Relaxed structures: CoNiSe2

Biaxial strain was applied to CoNiSe2 in the (0001) plane. Positive strain is tensile. The atoms and the rest of the lattice relaxed, so that the only stress is the imposed one.

CoNiSe2 (P-3m1), -1% biaxial strain in the (0001) plane, relaxed in PBEsol (VASP):
{"group": "P-3m1", "cell": {"a": 3.577, "c": 5.138}, "sites": [["Co", "1a", 0, 0, 0], ["Ni", "1b", 0, 0, 0.5], ["Se", "2d", "1/3", "2/3", 0.238]]}

CoNiSe2 (P-3m1), +1% biaxial strain in the (0001) plane, relaxed in PBEsol (VASP):
{"group": "P-3m1", "cell": {"a": 3.649, "c": 5.037}, "sites": [["Co", "1a", 0, 0, 0], ["Ni", "1b", 0, 0, 0.5], ["Se", "2d", "1/3", "2/3", 0.2374]]}

CoNiSe2 (P-3m1), +2% biaxial strain in the (0001) plane, relaxed in PBEsol (VASP):
{"group": "P-3m1", "cell": {"a": 3.685, "c": 4.995}, "sites": [["Co", "1a", 0, 0, 0], ["Ni", "1b", 0, 0, 0.5], ["Se", "2d", "1/3", "2/3", 0.2371]]}

CoNiSe2 (P-3m1), +2% biaxial strain in the (0001) plane, other dimensions held, relaxed in PBEsol (VASP):
{"group": "P-3m1", "cell": {"a": 3.685, "c": 5.085}, "sites": [["Co", "1a", 0, 0, 0], ["Ni", "1b", 0, 0, 0.5], ["Se", "2d", "1/3", "2/3", 0.2366]]}
